Relaxed structures: Hf2TaSe6

Shear strain was applied to Hf2TaSe6 between [11-20] and [1-100]. The strain is the decrease of the right angle between them, in hundredths of a radian. Only the atoms relaxed in the strained cells.

Hf2TaSe6 (P-3m1), +2.25% shear strain between [11-20] and [1-100], relaxed in rev-vdW-DF2 (VASP):
{"group": "P-1", "cell": {"a": 3.614, "b": 3.649, "c": 18.522, "alpha": 90.0, "beta": 90.0, "gamma": 119.03}, "sites": [["Hf", "2i", 0.0001, 0.0014, 0.1678], ["Se", "2i", 0.3334, 0.663, 0.5857], ["Se", "2i", 0.3334, 0.6617, 0.9195], ["Se", "2i", 0.3335, 0.6648, 0.2554], ["Ta", "1b", 0, 0, 0.5]]}

Hf2TaSe6 (P-3m1), +4.5% shear strain between [11-20] and [1-100], relaxed in rev-vdW-DF2 (VASP):
{"group": "P-1", "cell": {"a": 3.578, "b": 3.65, "c": 18.522, "alpha": 90.0, "beta": 90.0, "gamma": 118.05}, "sites": [["Hf", "2i", 0.0001, 0.0026, 0.1678], ["Se", "2i", 0.3336, 0.6595, 0.5857], ["Se", "2i", 0.3336, 0.657, 0.9195], ["Se", "2i", 0.3337, 0.6628, 0.2554], ["Ta", "1b", 0, 0, 0.5]]}

Hf2TaSe6 (P-3m1), +6.75% shear strain between [11-20] and [1-100], relaxed in rev-vdW-DF2 (VASP):
{"group": "P-1", "cell": {"a": 3.543, "b": 3.651, "c": 18.522, "alpha": 90.0, "beta": 90.0, "gamma": 117.07}, "sites": [["Hf", "2i", 0.0001, 0.996, 0.8321], ["Se", "2i", 0.3339, 0.6562, 0.5856], ["Se", "2i", 0.3339, 0.6609, 0.2555], ["Se", "2i", 0.3344, 0.6523, 0.9195], ["Ta", "1b", 0, 0, 0.5]]}
